Relaxed structures: WMoSeTe3

In WMoSeTe3, one Te atom in 12 (site 1 of 3) was replaced by Br, I or Bi. All runs used one cell of 24 atoms, in which the atoms and the lattice relaxed.

Br substituting for Te (site 1 of 3) in WMoSeTe3 (P3m1), 1 in 12, relaxed in rev-vdW-DF2 (VASP):
{"group": "P3m1", "cell": {"a": 6.918, "c": 13.89}, "sites": [["Br", "1a", 0, 0, 0.3924], ["Mo", "1a", 0, 0, 0.7603], ["Mo", "3d", 0.5006, 0.0013, 0.7597], ["Se", "1c", "2/3", "1/3", 0.8766], ["Se", "3d", 0.1673, 0.3347, 0.8754], ["Te", "1a", 0, 0, 0.0917], ["Te", "1c", "2/3", "1/3", 0.6251], ["Te", "3d", 0.0064, 0.5032, 0.3747], ["Te", "3d", 0.01, 0.505, 0.1198], ["Te", "3d", 0.1666, 0.3332, 0.6263], ["W", "1c", "2/3", "1/3", 0.2465], ["W", "3d", 0.1408, 0.2817, 0.2466]]}

I substituting for Te (site 1 of 3) in WMoSeTe3 (P3m1), 1 in 12, relaxed in rev-vdW-DF2 (VASP):
{"group": "P3m1", "cell": {"a": 6.946, "c": 13.797}, "sites": [["I", "1a", 0, 0, 0.3735], ["Mo", "1a", 0, 0, 0.7614], ["Mo", "3d", 0.0001, 0.5, 0.761], ["Se", "1c", "2/3", "1/3", 0.8771], ["Se", "3d", 0.1668, 0.3336, 0.8775], ["Te", "1a", 0, 0, 0.1166], ["Te", "1c", "2/3", "1/3", 0.6266], ["Te", "3d", 0.1665, 0.333, 0.6267], ["Te", "3d", 0.5007, 0.0014, 0.1078], ["Te", "3d", 0.5015, 0.0029, 0.3822], ["W", "1c", "2/3", "1/3", 0.2449], ["W", "3d", 0.1759, 0.3519, 0.2448]]}

Bi substituting for Te (site 1 of 3) in WMoSeTe3 (P3m1), 1 in 12, relaxed in rev-vdW-DF2 (VASP):
{"group": "P3m1", "cell": {"a": 6.938, "c": 13.862}, "sites": [["Bi", "1a", 0, 0, 0.3954], ["Mo", "1a", 0, 0, 0.7612], ["Mo", "3d", 0.5002, 0.0004, 0.7618], ["Se", "1c", "2/3", "1/3", 0.8776], ["Se", "3d", 0.1665, 0.3331, 0.8772], ["Te", "1a", 0, 0, 0.106], ["Te", "1c", "2/3", "1/3", 0.6275], ["Te", "3d", 0.0003, 0.5002, 0.3758], ["Te", "3d", 0.0021, 0.501, 0.1109], ["Te", "3d", 0.1672, 0.3344, 0.6278], ["W", "1c", "2/3", "1/3", 0.2433], ["W", "3d", 0.1616, 0.3233, 0.2429]]}
